Relaxed structures: Ge2SnSi3C6

In Ge2SnSi3C6, every Ge atom was replaced by Ti, Zr, Ta or Pb. Each began in the structure of Ge2SnSi3C6, and the atoms and the lattice relaxed within its symmetry.

Ge2SnSi3C6 (P1), relaxed in SOGGA (VASP):
12
Lattice="5.3338 1.5918 -0.0894 3.3269 -1.6007 4.1664 2.0118 -3.1912 -4.2525" pbc="T T T"
Ge 2.78 -3.205 -2.449
C 7.792 -3.208 -1.279
C 2.737 -1.589 -1.262
Sn 5.934 0.003 -0.998
Si 5.857 -3.202 -0.934
C 10.358 -3.087 -0.094
C 8.768 -3.192 -0.021
C 5.111 -1.712 0.01
C 3.559 -1.609 0.05
Si 8.314 -1.574 0.897
Si 3.044 -0.03 1.086
Ge 6.125 -1.587 1.726

Ge2SnSi3C6 (P1), relaxed in r2SCAN+rVV10+SOC (our DFT code):
12
Lattice="5.3556 1.6002 -0.0758 3.3511 -1.608 4.1811 2.0087 -3.2064 -4.2535" pbc="T T T"
Ge 2.799 -3.216 -2.444
C 7.814 -3.221 -1.272
C 2.732 -1.597 -1.257
Sn 5.945 0.002 -0.99
Si 5.872 -3.216 -0.927
C 10.42 -3.099 -0.07
C 8.799 -3.204 0.013
C 5.138 -1.723 0.021
C 3.563 -1.618 0.072
Si 8.352 -1.584 0.924
Si 3.059 -0.026 1.099
Ge 6.164 -1.598 1.742

Ge2SnSi3C6 (P1), relaxed in HSE06 (our DFT code):
12
Lattice="5.3453 1.5974 -0.0796 3.3415 -1.605 4.174 2.0079 -3.2007 -4.2505" pbc="T T T"
Ge 2.789 -3.21 -2.442
C 7.804 -3.215 -1.274
C 2.725 -1.594 -1.254
Sn 5.935 0.002 -0.988
Si 5.864 -3.209 -0.927
C 10.395 -3.096 -0.077
C 8.787 -3.198 0.001
C 5.124 -1.717 0.017
C 3.558 -1.615 0.065
Si 8.338 -1.582 0.912
Si 3.055 -0.026 1.091
Ge 6.144 -1.595 1.738

Ge2SnSi3C6 (P1), relaxed in HSEsol (our DFT code):
12
Lattice="5.3203 1.589 -0.0792 3.3259 -1.5965 4.154 1.9985 -3.1839 -4.2301" pbc="T T T"
Ge 2.775 -3.194 -2.431
C 7.77 -3.198 -1.269
C 2.713 -1.586 -1.25
Sn 5.909 0.002 -0.984
Si 5.838 -3.193 -0.922
C 10.346 -3.081 -0.074
C 8.746 -3.182 -0.001
C 5.101 -1.706 0.019
C 3.542 -1.606 0.064
Si 8.298 -1.573 0.908
Si 3.039 -0.026 1.085
Ge 6.115 -1.586 1.729

Ti2SnSi3C6 (P1), relaxed in PBEsol (our DFT code):
12
Lattice="5.2592 1.3745 -0.1048 3.3966 -1.816 4.2343 2.1371 -3.2242 -4.2378" pbc="T T T"
Ti 2.845 -3.256 -2.305
C 2.96 -1.465 -1.291
Sn 5.923 -0.129 -1.072
C 7.942 -3.361 -0.917
Si 6.026 -3.472 -0.809
C 3.723 -1.916 -0.074
C 5.225 -1.945 -0.14
C 10.47 -3.509 0.048
C 9.005 -3.791 0.148
Si 8.155 -2.093 0.658
Si 3.117 -0.417 1.105
Ti 5.901 -1.688 1.85

Ti2SnSi3C6 (P1), relaxed in HSE06 (our DFT code) (doubtful: this method may have relaxed the cell to another structure than the given one):
12
Lattice="5.2451 1.5546 -0.0666 3.3154 -1.6532 4.3418 1.9887 -3.23 -4.3929" pbc="T T T"
Ti 7.827 -1.706 -2.522
C 2.836 -1.595 -1.286
C 7.738 -3.259 -1.166
Sn 5.859 -0.022 -0.986
Si 5.846 -3.282 -0.947
C 10.266 -3.161 -0.1
C 5.114 -1.811 -0.08
C 8.74 -3.325 0.05
C 3.6 -1.708 0.052
Si 8.164 -1.704 0.947
Si 3.051 -0.099 1.116
Ti 5.78 -1.633 1.898

Ti2SnSi3C6 (P1), relaxed in HSEsol (our DFT code) (doubtful: this method may have relaxed the cell to another structure than the given one):
12
Lattice="5.2099 1.5329 -0.0697 3.2988 -1.6587 4.3215 1.9855 -3.21 -4.3657" pbc="T T T"
Ti 7.781 -1.711 -2.507
C 2.826 -1.577 -1.28
C 7.706 -3.251 -1.151
Sn 5.828 -0.028 -0.983
Si 5.823 -3.275 -0.937
C 10.215 -3.168 -0.091
C 5.091 -1.809 -0.085
C 8.7 -3.34 0.057
C 3.585 -1.717 0.051
Si 8.109 -1.725 0.94
Si 3.032 -0.119 1.112
Ti 5.736 -1.635 1.889

Ta2SnSi3C6 (P1), relaxed in PBEsol (our DFT code):
12
Lattice="5.5045 1.5024 -0.0659 3.4998 -1.6727 4.2201 2.1287 -3.2573 -4.2882" pbc="T T T"
Ta 8.327 -1.882 -2.616
C 3.198 -1.638 -1.378
C 8.017 -3.253 -1.047
Si 6.108 -3.34 -0.903
Sn 6.344 -0.068 -0.885
C 10.618 -3.218 -0.058
C 9.137 -3.449 0.017
C 5.319 -1.897 -0.013
C 3.845 -1.748 -0.019
Si 8.622 -1.765 0.944
Si 3.173 -0.191 1.086
Ta 6.255 -1.565 1.791

Ta2SnSi3C6 (P1), relaxed in HSE06 (our DFT code):
12
Lattice="5.5209 1.5555 -0.0974 3.4599 -1.6361 4.2048 2.1302 -3.2669 -4.3263" pbc="T T T"
Ta 8.338 -1.841 -2.687
C 3.153 -1.645 -1.372
C 7.96 -3.252 -1.15
Si 6.067 -3.306 -0.966
Sn 6.353 -0.041 -0.923
C 10.623 -3.144 -0.158
C 9.108 -3.349 -0.049
C 5.316 -1.87 -0.047
C 3.827 -1.688 0
Si 8.654 -1.676 0.894
Si 3.152 -0.112 1.048
Ta 6.272 -1.528 1.72

Ta2SnSi3C6 (P1), relaxed in HSEsol (our DFT code):
12
Lattice="5.4961 1.5429 -0.0855 3.4546 -1.6285 4.1867 2.1142 -3.249 -4.2962" pbc="T T T"
Ta 8.292 -1.835 -2.656
C 3.146 -1.635 -1.363
C 7.927 -3.229 -1.118
Si 6.044 -3.29 -0.948
Sn 6.332 -0.043 -0.904
C 10.575 -3.136 -0.14
C 9.07 -3.342 -0.034
C 5.295 -1.859 -0.037
C 3.813 -1.683 0.005
Si 8.617 -1.676 0.911
Si 3.14 -0.119 1.05
Ta 6.241 -1.516 1.726

Pb2SnSi3C6 (P1), relaxed in PBEsol (our DFT code):
12
Lattice="5.4696 1.6227 -0.1249 3.4109 -1.7012 4.5375 2.0954 -3.2855 -4.6173" pbc="T T T"
Pb 2.899 -3.361 -2.656
C 7.893 -3.367 -1.105
C 2.743 -1.656 -1.098
Sn 6.054 -0.016 -1.124
Si 5.967 -3.335 -1.046
C 10.516 -3.217 -0.418
C 5.192 -1.802 -0.203
C 9.001 -3.338 -0.059
C 3.687 -1.687 0.059
Si 8.763 -1.686 0.959
Si 3.343 -0.022 1.183
Pb 6.341 -1.673 1.88

Pb2SnSi3C6 (P1), relaxed in SOGGA (VASP):
12
Lattice="5.4562 1.613 -0.1273 3.4022 -1.6966 4.528 2.093 -3.2675 -4.6066" pbc="T T T"
Pb 2.891 -3.347 -2.652
C 7.873 -3.356 -1.103
C 2.738 -1.648 -1.097
Sn 6.044 -0.016 -1.122
Si 5.954 -3.321 -1.046
C 10.49 -3.206 -0.42
C 5.183 -1.792 -0.2
C 8.98 -3.328 -0.06
C 3.68 -1.676 0.06
Si 8.746 -1.681 0.957
Si 3.337 -0.022 1.181
Pb 6.326 -1.668 1.872

Pb2SnSi3C6 (P1), relaxed in r2SCAN+rVV10+SOC (our DFT code):
12
Lattice="5.4992 1.6447 -0.1089 3.4298 -1.6844 4.4839 2.0907 -3.3184 -4.5752" pbc="T T T"
Pb 2.921 -3.357 -2.628
C 7.925 -3.363 -1.137
C 2.738 -1.659 -1.111
Sn 6.078 -0.009 -1.109
Si 5.994 -3.343 -1.046
C 10.59 -3.223 -0.373
C 5.217 -1.806 -0.201
C 9.034 -3.337 -0.032
C 3.69 -1.693 0.072
Si 8.784 -1.676 0.953
Si 3.324 -0.024 1.164
Pb 6.383 -1.658 1.863

Pb2SnSi3C6 (P1), relaxed in HSE06 (our DFT code):
12
Lattice="5.5021 1.6524 -0.1079 3.4257 -1.6727 4.4457 2.0886 -3.3237 -4.5471" pbc="T T T"
Pb 2.914 -3.348 -2.614
C 7.93 -3.35 -1.163
C 2.733 -1.656 -1.122
Sn 6.082 -0.005 -1.098
Si 5.999 -3.336 -1.045
C 10.599 -3.218 -0.348
C 5.215 -1.797 -0.193
C 9.034 -3.328 -0.037
C 3.686 -1.687 0.069
Si 8.778 -1.663 0.933
Si 3.311 -0.024 1.142
Pb 6.373 -1.649 1.843

Pb2SnSi3C6 (P1), relaxed in HSEsol (our DFT code):
12
Lattice="5.476 1.643 -0.1082 3.4085 -1.6625 4.4177 2.0793 -3.3046 -4.5197" pbc="T T T"
Pb 2.9 -3.329 -2.601
C 7.894 -3.33 -1.16
C 2.719 -1.647 -1.12
Sn 6.053 -0.004 -1.093
Si 5.972 -3.317 -1.04
C 10.55 -3.201 -0.343
C 5.191 -1.784 -0.19
C 8.992 -3.309 -0.039
C 3.668 -1.676 0.069
Si 8.733 -1.652 0.927
Si 3.293 -0.024 1.135
Pb 6.342 -1.639 1.829

Ta2SnSi3C6 (P1), held on the lattice of Ge2SnSi3C6, relaxed in r2SCAN (our DFT code):
12
Lattice="5.364 1.6034 -0.0757 3.3564 -1.611 4.1877 2.0115 -3.2125 -4.2601" pbc="T T T"
Ta 2.747 -3.249 -2.451
C 3.004 -1.45 -1.357
Sn 6.008 0.04 -1.038
Si 5.874 -3.24 -0.865
C 7.762 -2.976 -0.907
C 10.354 -3.073 -0.059
C 5.143 -1.767 -0.043
C 3.659 -1.745 -0.034
C 8.903 -3.432 0.068
Si 8.178 -1.715 0.663
Si 3.141 -0.231 1.117
Ta 5.992 -1.305 1.813

Ta2SnSi3C6 (P1), held on the lattice of Ge2SnSi3C6, relaxed in PBEsol (our DFT code):
12
Lattice="5.3448 1.5977 -0.087 3.3357 -1.6059 4.1763 2.0137 -3.2021 -4.26" pbc="T T T"
Ta 2.757 -3.205 -2.422
C 2.998 -1.399 -1.356
Sn 5.971 0.059 -1.075
Si 5.86 -3.24 -0.856
C 7.76 -2.966 -0.902
C 3.657 -1.766 -0.081
C 5.13 -1.744 -0.058
C 8.874 -3.482 0.022
C 10.296 -3.067 -0.03
Si 8.114 -1.715 0.594
Si 3.141 -0.278 1.116
Ta 5.962 -1.267 1.809

Ta2SnSi3C6 (P1), held on the lattice of Ge2SnSi3C6, relaxed in HSE06 (our DFT code):
12
Lattice="5.3452 1.5973 -0.0796 3.3415 -1.605 4.1738 2.0079 -3.2009 -4.2503" pbc="T T T"
Ta 2.725 -3.227 -2.462
C 3 -1.451 -1.334
Sn 6.002 0.039 -1.018
Si 5.849 -3.214 -0.872
C 7.724 -2.96 -0.92
C 10.3 -3.051 -0.078
C 8.862 -3.44 0.027
C 5.135 -1.757 -0.024
C 3.657 -1.744 -0.018
Si 8.16 -1.72 0.649
Si 3.112 -0.238 1.092
Ta 5.995 -1.294 1.818

Ta2SnSi3C6 (P1), held on the lattice of Ge2SnSi3C6, relaxed in HSEsol (our DFT code):
12
Lattice="5.3204 1.5887 -0.0794 3.3259 -1.5967 4.1536 1.999 -3.1845 -4.2302" pbc="T T T"
Ta 2.716 -3.198 -2.441
C 2.981 -1.428 -1.325
Sn 5.972 0.045 -1.022
Si 5.823 -3.2 -0.866
C 7.694 -2.938 -0.904
C 10.251 -3.04 -0.069
C 8.824 -3.447 0.018
C 3.643 -1.746 -0.027
C 5.116 -1.738 -0.029
Si 8.113 -1.72 0.632
Si 3.098 -0.255 1.09
Ta 5.963 -1.271 1.815
